Relaxed structures: In3Al2N4As

Films of In3Al2N4As with (11-20) faces were cut to different thicknesses. Each has the bulk's composition, and bare surfaces. Indices refer to the conventional cell of the ordered crystal (R3m). The in-plane lattice was held at the bulk's, and all atoms relaxed.

The (11-20) surface of In3Al2N4As (R3m), 3.5 Å film, relaxed in r2SCAN:
20
Lattice="14.7315 -0.007 0 -0.8379 6.0377 0 0 0 14.7541" pbc="T T F"
As 9.442 0.242 5.818
N 3.663 1.209 6.5
N 6.351 3.672 6.578
N 12.441 2.908 6.715
In 11.647 1.024 6.822
In 5.581 1.801 6.888
Al 8.001 4.236 6.967
Al 14.151 3.201 7.14
In 2.012 5.48 7.132
N 0.071 4.869 7.175
Al 14.57 0.182 7.614
N 0.49 1.851 7.58
In 2.431 2.461 7.622
Al 8.42 1.217 7.787
In 11.228 4.043 7.932
In 5.162 4.82 7.866
N 12.022 5.927 8.039
N 6.77 0.654 8.176
N 3.244 4.228 8.254
As 9.023 3.261 8.936

The (11-20) surface of In3Al2N4As (R3m), 3.5 Å film, relaxed in PBEsol:
20
Lattice="14.732 -0.0007 0 -0.8353 6.0194 0 0 0 14.7541" pbc="T T F"
As 9.451 0.231 5.795
N 3.662 1.224 6.49
N 6.357 3.657 6.564
N 12.436 2.896 6.694
In 11.638 1.015 6.84
In 5.581 1.794 6.911
Al 8.011 4.22 6.988
Al 14.149 3.202 7.138
N 0.076 4.869 7.133
In 2.015 5.48 7.135
Al 14.566 0.193 7.616
N 0.494 1.859 7.621
In 2.432 2.47 7.62
Al 8.429 1.211 7.766
In 5.163 4.804 7.843
In 11.221 4.024 7.914
N 12.019 5.906 8.06
N 6.774 0.647 8.19
N 3.244 4.234 8.264
As 9.034 3.241 8.959

The (11-20) surface of In3Al2N4As (R3m), 5.3 Å film, relaxed in r2SCAN:
30
Lattice="14.7315 -0.007 0 -0.8379 6.0377 0 0 0 16.5082" pbc="T T F"
As 9.351 0.471 5.909
N 3.492 1.396 6.463
N 12.624 2.694 6.531
N 6.103 3.843 6.487
Al 7.825 4.318 6.51
In 11.843 0.786 6.637
In 5.501 1.878 6.635
In 1.981 5.493 6.677
N -0.006 4.938 6.792
Al -0.417 3.154 6.905
N 6.58 0.813 8.254
Al 8.448 0.994 8.254
N 0.423 1.991 8.254
In 2.593 2.332 8.254
As 9.134 3.296 8.254
In 11.672 3.674 8.254
N 3.085 4.418 8.254
In 5.196 4.763 8.254
N 12.081 5.785 8.254
Al -0.758 5.978 8.254
Al -0.417 3.154 9.604
N -0.006 4.938 9.716
In 1.981 5.493 9.831
In 11.843 0.786 9.871
In 5.501 1.878 9.873
N 3.492 1.396 10.045
N 12.624 2.694 9.977
N 6.103 3.843 10.022
Al 7.825 4.318 9.998
As 9.351 0.471 10.599

The (11-20) surface of In3Al2N4As (R3m), 5.3 Å film, relaxed in PBEsol:
30
Lattice="14.732 -0.0007 0 -0.8353 6.0194 0 0 0 16.5082" pbc="T T F"
As 9.345 0.493 5.903
N 3.487 1.401 6.448
N 12.622 2.693 6.516
N 6.099 3.836 6.476
Al 7.833 4.308 6.518
In 5.495 1.875 6.648
In 11.83 0.791 6.651
In 1.983 5.482 6.691
N -0.002 4.931 6.782
Al -0.411 3.142 6.907
N 6.576 0.807 8.254
Al 8.456 0.968 8.254
N 0.431 1.976 8.254
In 2.599 2.32 8.254
As 9.153 3.278 8.254
In 11.688 3.661 8.254
N 3.094 4.402 8.254
In 5.206 4.742 8.254
N 12.08 5.77 8.254
Al -0.75 5.962 8.254
Al -0.411 3.142 9.601
N -0.002 4.931 9.727
In 1.983 5.482 9.817
In 11.83 0.791 9.857
In 5.495 1.875 9.861
N 12.622 2.693 9.992
N 6.099 3.836 10.032
Al 7.833 4.308 9.99
N 3.487 1.401 10.06
As 9.345 0.493 10.606

The (11-20) surface of In3Al2N4As (R3m), 7.0 Å film, relaxed in r2SCAN:
40
Lattice="14.7315 -0.007 0 -0.8379 6.0377 0 0 0 18.2624" pbc="T T F"
As 9.374 0.464 5.722
N 3.44 1.395 6.452
N 6.098 3.846 6.477
Al 7.816 4.361 6.471
N 12.606 2.725 6.607
In 11.787 0.827 6.713
In 5.437 1.896 6.651
In 2.013 5.481 6.79
N 0.044 4.905 6.983
Al 14.288 3.14 7.074
Al 8.392 1.061 7.964
N 6.548 0.826 8.173
In 2.553 2.322 8.197
As 9.066 3.336 8.222
In 11.61 3.744 8.185
In 5.241 4.752 8.222
N 12.09 5.837 8.236
Al -0.764 6.026 8.242
N 0.394 1.983 8.29
N 3.118 4.4 8.288
As 9.485 0.317 10.04
N 3.537 1.382 9.974
In 5.66 1.733 10.041
N 12.509 2.818 10.027
Al -0.345 3.007 10.02
N -0.025 5.002 9.973
In 12.029 0.726 10.078
N 6.129 3.845 10.089
In 2.134 5.341 10.065
Al 7.973 4.08 10.298
Al 14.707 0.121 11.188
N 0.463 1.886 11.28
In 2.432 2.462 11.472
In 11.368 3.846 11.55
In 5.018 4.915 11.612
N 12.188 5.744 11.655
N 6.517 0.827 11.785
Al 8.235 1.343 11.792
N 3.021 4.414 11.81
As 8.955 3.483 12.541

The (11-20) surface of In3Al2N4As (R3m), 7.0 Å film, relaxed in PBEsol:
40
Lattice="14.732 -0.0007 0 -0.8353 6.0194 0 0 0 18.2624" pbc="T T F"
As 9.377 0.478 5.705
N 3.429 1.405 6.443
N 6.096 3.84 6.474
Al 7.825 4.352 6.484
N 12.599 2.723 6.599
In 11.772 0.829 6.734
In 5.424 1.897 6.67
In 2.016 5.473 6.805
N 0.049 4.896 6.966
Al 14.289 3.135 7.079
Al 8.394 1.051 7.946
N 6.544 0.824 8.173
In 2.555 2.316 8.203
As 9.078 3.327 8.242
In 11.62 3.731 8.192
In 5.249 4.736 8.225
N 12.094 5.82 8.233
N 0.399 1.974 8.301
N 3.126 4.388 8.29
Al -0.752 6.003 8.25
As 9.495 0.318 10.02
N 3.544 1.379 9.973
In 5.667 1.726 10.037
N 12.512 2.81 10.029
Al -0.335 2.993 10.012
N -0.019 4.983 9.961
In 12.037 0.722 10.07
N 6.126 3.833 10.089
In 2.137 5.326 10.06
Al 7.976 4.06 10.317
Al 14.706 0.125 11.184
N 0.466 1.886 11.296
In 2.434 2.463 11.457
In 11.355 3.839 11.529
In 5.007 4.907 11.593
N 12.181 5.733 11.663
N 6.514 0.83 11.788
Al 8.243 1.342 11.778
N 3.011 4.415 11.82
As 8.96 3.488 12.558
